Relaxed structures: AgIn2NiBiSb

Hydrostatic pressure was applied to AgIn2NiBiSb. The atoms and the lattice relaxed at each pressure.

AgIn2NiBiSb (C2), relaxed in PBEsol (our DFT code):
{"group": "C2", "cell": {"a": 5.566, "b": 9.75, "c": 5.429, "beta": 119.71}, "sites": [["Ag", "2a", 0, 0.4931, 0], ["Bi", "2b", 0, 0.5972, 0.5], ["In", "4c", 0.1645, 0.2485, 0.8239], ["Ni", "2a", 0, 0.9943, 0], ["Sb", "2b", 0, 0.9185, 0.5]]}

AgIn2NiBiSb (C2), relaxed in GAM (VASP):
{"group": "C2", "cell": {"a": 5.676, "b": 9.86, "c": 5.67, "beta": 119.64}, "sites": [["Ag", "2a", 0, 0.4954, 0], ["Bi", "2b", 0, 0.5939, 0.5], ["In", "4c", 0.1639, 0.2484, 0.8241], ["Ni", "2a", 0, 0.9968, 0], ["Sb", "2b", 0, 0.917, 0.5]]}

AgIn2NiBiSb (C2), relaxed in HSE06 (our DFT code):
{"group": "C2", "cell": {"a": 5.598, "b": 9.977, "c": 5.463, "beta": 120.24}, "sites": [["Ag", "2a", 0, 0.4956, 0], ["Bi", "2b", 0, 0.5994, 0.5], ["In", "4c", 0.1644, 0.2508, 0.8215], ["Ni", "2a", 0, 0.9871, 0], ["Sb", "2b", 0, 0.9164, 0.5]]}

AgIn2NiBiSb (C2), at 2 GPa, relaxed in r2SCAN (our DFT code):
{"group": "C2", "cell": {"a": 5.585, "b": 9.817, "c": 5.396, "beta": 119.71}, "sites": [["Ag", "2a", 0, 0.4914, 0], ["Bi", "2b", 0, 0.5999, 0.5], ["In", "4c", 0.165, 0.2481, 0.8234], ["Ni", "2a", 0, 0.9935, 0], ["Sb", "2b", 0, 0.9191, 0.5]]}

AgIn2NiBiSb (C2), at 2 GPa, relaxed in PBEsol (our DFT code):
{"group": "C2", "cell": {"a": 5.523, "b": 9.657, "c": 5.394, "beta": 119.75}, "sites": [["Ag", "2a", 0, 0.4933, 0], ["Bi", "2b", 0, 0.5972, 0.5], ["In", "4c", 0.1641, 0.2484, 0.8232], ["Ni", "2a", 0, 0.9946, 0], ["Sb", "2b", 0, 0.918, 0.5]]}

AgIn2NiBiSb (C2), at 2 GPa, relaxed in GAM (VASP):
{"group": "C2", "cell": {"a": 5.619, "b": 9.751, "c": 5.606, "beta": 119.69}, "sites": [["Ag", "2a", 0, 0.4954, 0], ["Bi", "2b", 0, 0.5941, 0.5], ["In", "4c", 0.1634, 0.2484, 0.8233], ["Ni", "2a", 0, 0.9967, 0], ["Sb", "2b", 0, 0.9169, 0.5]]}

AgIn2NiBiSb (C2), at 2 GPa, relaxed in HSE06 (our DFT code):
{"group": "C2", "cell": {"a": 5.551, "b": 9.859, "c": 5.424, "beta": 120.21}, "sites": [["Ag", "2a", 0, 0.4948, 0], ["Bi", "2b", 0, 0.5994, 0.5], ["In", "4c", 0.1637, 0.2499, 0.8212], ["Ni", "2a", 0, 0.9898, 0], ["Sb", "2b", 0, 0.9162, 0.5]]}

AgIn2NiBiSb (C2), at 4 GPa, relaxed in r2SCAN (our DFT code):
{"group": "C2", "cell": {"a": 5.544, "b": 9.716, "c": 5.368, "beta": 119.74}, "sites": [["Ag", "2a", 0, 0.4918, 0], ["Bi", "2b", 0, 0.5996, 0.5], ["In", "4c", 0.1645, 0.248, 0.8228], ["Ni", "2a", 0, 0.9939, 0], ["Sb", "2b", 0, 0.9187, 0.5]]}

AgIn2NiBiSb (C2), at 4 GPa, relaxed in PBEsol (our DFT code):
{"group": "C2", "cell": {"a": 5.486, "b": 9.577, "c": 5.362, "beta": 119.8}, "sites": [["Ag", "2a", 0, 0.4935, 0], ["Bi", "2b", 0, 0.5972, 0.5], ["In", "4c", 0.1637, 0.2484, 0.8226], ["Ni", "2a", 0, 0.9948, 0], ["Sb", "2b", 0, 0.9177, 0.5]]}

AgIn2NiBiSb (C2), at 4 GPa, relaxed in GAM (VASP):
{"group": "C2", "cell": {"a": 5.567, "b": 9.661, "c": 5.552, "beta": 119.71}, "sites": [["Ag", "2a", 0, 0.4953, 0], ["Bi", "2b", 0, 0.5943, 0.5], ["In", "4c", 0.1631, 0.2485, 0.8226], ["Ni", "2a", 0, 0.9966, 0], ["Sb", "2b", 0, 0.9168, 0.5]]}

AgIn2NiBiSb (C2), at 4 GPa, relaxed in HSE06 (our DFT code):
{"group": "C2", "cell": {"a": 5.507, "b": 9.759, "c": 5.393, "beta": 120.2}, "sites": [["Ag", "2a", 0, 0.4946, 0], ["Bi", "2b", 0, 0.5991, 0.5], ["In", "4c", 0.1632, 0.2494, 0.8208], ["Ni", "2a", 0, 0.9917, 0], ["Sb", "2b", 0, 0.9157, 0.5]]}

AgIn2NiBiSb (C2), at 8 GPa, relaxed in r2SCAN (our DFT code):
{"group": "C2", "cell": {"a": 5.473, "b": 9.557, "c": 5.317, "beta": 119.81}, "sites": [["Ag", "2a", 0, 0.4924, 0], ["Bi", "2b", 0, 0.5991, 0.5], ["In", "4c", 0.1637, 0.248, 0.8219], ["Ni", "2a", 0, 0.9944, 0], ["Sb", "2b", 0, 0.918, 0.5]]}

AgIn2NiBiSb (C2), at 8 GPa, relaxed in PBEsol (our DFT code):
{"group": "C2", "cell": {"a": 5.421, "b": 9.443, "c": 5.308, "beta": 119.88}, "sites": [["Ag", "2a", 0, 0.4936, 0], ["Bi", "2b", 0, 0.5971, 0.5], ["In", "4c", 0.1631, 0.2484, 0.8215], ["Ni", "2a", 0, 0.9954, 0], ["Sb", "2b", 0, 0.9171, 0.5]]}

AgIn2NiBiSb (C2), at 8 GPa, relaxed in GAM (VASP):
{"group": "C2", "cell": {"a": 5.483, "b": 9.512, "c": 5.464, "beta": 119.75}, "sites": [["Ag", "2a", 0, 0.4953, 0], ["Bi", "2b", 0, 0.5946, 0.5], ["In", "4c", 0.1625, 0.2485, 0.8216], ["Ni", "2a", 0, 0.9965, 0], ["Sb", "2b", 0, 0.9166, 0.5]]}

AgIn2NiBiSb (C2), at 8 GPa, relaxed in HSE06 (our DFT code):
{"group": "C2", "cell": {"a": 5.44, "b": 9.59, "c": 5.34, "beta": 120.24}, "sites": [["Ag", "2a", 0, 0.4945, 0], ["Bi", "2b", 0, 0.5986, 0.5], ["In", "4c", 0.1626, 0.2491, 0.8202], ["Ni", "2a", 0, 0.9935, 0], ["Sb", "2b", 0, 0.9153, 0.5]]}
